Relaxed structures: PbZnNCl

Biaxial strain was applied to PbZnNCl in the (0001) plane. Positive strain is tensile. Indices refer to the conventional cell of the ordered crystal (P3m1). The atoms and the rest of the lattice relaxed, so that the only stress is the imposed one.

PbZnNCl (P3m1), unstable to distortion according to a learned potential, relaxed in rev-vdW-DF2 (Quantum ESPRESSO):
{"group": "P3m1", "cell": {"a": 3.587, "c": 8.165}, "sites": [["Cl", "1b", "1/3", "2/3", 0.9206], ["N", "1a", 0, 0, 0.3078], ["Pb", "1b", "1/3", "2/3", 0.4427], ["Zn", "1a", 0, 0, 0.0806]]}

PbZnNCl (P3m1), -3% biaxial strain in the (0001) plane, relaxed in rev-vdW-DF2 (Quantum ESPRESSO):
{"group": "P3m1", "cell": {"a": 3.479, "c": 8.267}, "sites": [["Cl", "1b", "1/3", "2/3", 0.9181], ["N", "1a", 0, 0, 0.3061], ["Pb", "1b", "1/3", "2/3", 0.4451], ["Zn", "1a", 0, 0, 0.0823]]}

PbZnNCl (P3m1), -1.5% biaxial strain in the (0001) plane, relaxed in rev-vdW-DF2 (Quantum ESPRESSO):
{"group": "P3m1", "cell": {"a": 3.533, "c": 8.219}, "sites": [["Cl", "1b", "1/3", "2/3", 0.9195], ["N", "1a", 0, 0, 0.3069], ["Pb", "1b", "1/3", "2/3", 0.4439], ["Zn", "1a", 0, 0, 0.0815]]}

PbZnNCl (P3m1), +1.5% biaxial strain in the (0001) plane, relaxed in rev-vdW-DF2 (Quantum ESPRESSO):
{"group": "P3m1", "cell": {"a": 3.64, "c": 8.111}, "sites": [["Cl", "1b", "1/3", "2/3", 0.9217], ["N", "1a", 0, 0, 0.3087], ["Pb", "1b", "1/3", "2/3", 0.4415], ["Zn", "1a", 0, 0, 0.0798]]}

PbZnNCl (P3m1), +3% biaxial strain in the (0001) plane, relaxed in rev-vdW-DF2 (Quantum ESPRESSO):
{"group": "P3m1", "cell": {"a": 3.694, "c": 8.049}, "sites": [["Cl", "1b", "1/3", "2/3", 0.9225], ["N", "1a", 0, 0, 0.3098], ["Pb", "1b", "1/3", "2/3", 0.4405], ["Zn", "1a", 0, 0, 0.0788]]}

PbZnNCl (P3m1), +3% biaxial strain in the (0001) plane, other dimensions held, relaxed in rev-vdW-DF2 (Quantum ESPRESSO):
{"group": "P3m1", "cell": {"a": 3.694, "c": 8.166}, "sites": [["Cl", "1b", "1/3", "2/3", 0.9258], ["N", "1a", 0, 0, 0.3082], ["Pb", "1b", "1/3", "2/3", 0.4373], ["Zn", "1a", 0, 0, 0.0803]]}
